Relaxed structures: V3PtN

In V3PtN, every Pt atom was replaced by Ru, Pd or Sn. Each began in the structure of V3PtN, and the atoms and the lattice relaxed within its symmetry.

V3PtN (Pm-3m), relaxed in GAM (VASP):
{"group": "Pm-3m", "cell": {"a": 3.936}, "sites": [["N", "1b", 0.5, 0.5, 0.5], ["Pt", "1a", 0, 0, 0], ["V", "3c", 0, 0.5, 0.5]]}

V3PtN (Pm-3m), relaxed in LDA (GPAW):
{"group": "Pm-3m", "cell": {"a": 3.86}, "sites": [["N", "1b", 0.5, 0.5, 0.5], ["Pt", "1a", 0, 0, 0], ["V", "3c", 0, 0.5, 0.5]]}

V3PtN (Pm-3m), relaxed in LAK (VASP):
{"group": "Pm-3m", "cell": {"a": 3.952}, "sites": [["N", "1b", 0.5, 0.5, 0.5], ["Pt", "1a", 0, 0, 0], ["V", "3c", 0, 0.5, 0.5]]}

V3RuN (Pm-3m), unstable to distortion according to a learned potential, relaxed in r2SCAN (VASP):
{"group": "Pm-3m", "cell": {"a": 3.897}, "sites": [["N", "1b", 0.5, 0.5, 0.5], ["Ru", "1a", 0, 0, 0], ["V", "3c", 0, 0.5, 0.5]]}

V3RuN (Pm-3m), unstable to distortion according to a learned potential, relaxed in GAM (VASP):
{"group": "Pm-3m", "cell": {"a": 3.916}, "sites": [["N", "1b", 0.5, 0.5, 0.5], ["Ru", "1a", 0, 0, 0], ["V", "3c", 0, 0.5, 0.5]]}

V3RuN (Pm-3m), unstable to distortion according to a learned potential, relaxed in LDA (GPAW):
{"group": "Pm-3m", "cell": {"a": 3.841}, "sites": [["N", "1b", 0.5, 0.5, 0.5], ["Ru", "1a", 0, 0, 0], ["V", "3c", 0, 0.5, 0.5]]}

V3PdN (Pm-3m), relaxed in r2SCAN (VASP):
{"group": "Pm-3m", "cell": {"a": 3.919}, "sites": [["N", "1b", 0.5, 0.5, 0.5], ["Pd", "1a", 0, 0, 0], ["V", "3c", 0, 0.5, 0.5]]}

V3PdN (Pm-3m), relaxed in GAM (VASP):
{"group": "Pm-3m", "cell": {"a": 3.949}, "sites": [["N", "1b", 0.5, 0.5, 0.5], ["Pd", "1a", 0, 0, 0], ["V", "3c", 0, 0.5, 0.5]]}

V3PdN (Pm-3m), relaxed in LDA (GPAW):
{"group": "Pm-3m", "cell": {"a": 3.86}, "sites": [["N", "1b", 0.5, 0.5, 0.5], ["Pd", "1a", 0, 0, 0], ["V", "3c", 0, 0.5, 0.5]]}

V3SnN (Pm-3m), relaxed in r2SCAN (VASP):
{"group": "Pm-3m", "cell": {"a": 4.013}, "sites": [["N", "1b", 0.5, 0.5, 0.5], ["Sn", "1a", 0, 0, 0], ["V", "3c", 0, 0.5, 0.5]]}

V3SnN (Pm-3m), relaxed in GAM (VASP):
{"group": "Pm-3m", "cell": {"a": 4.023}, "sites": [["N", "1b", 0.5, 0.5, 0.5], ["Sn", "1a", 0, 0, 0], ["V", "3c", 0, 0.5, 0.5]]}

V3SnN (Pm-3m), relaxed in LDA (GPAW):
{"group": "Pm-3m", "cell": {"a": 3.949}, "sites": [["N", "1b", 0.5, 0.5, 0.5], ["Sn", "1a", 0, 0, 0], ["V", "3c", 0, 0.5, 0.5]]}

V3SnN (Pm-3m), relaxed in LAK (VASP):
{"group": "Pm-3m", "cell": {"a": 4.055}, "sites": [["N", "1b", 0.5, 0.5, 0.5], ["Sn", "1a", 0, 0, 0], ["V", "3c", 0, 0.5, 0.5]]}
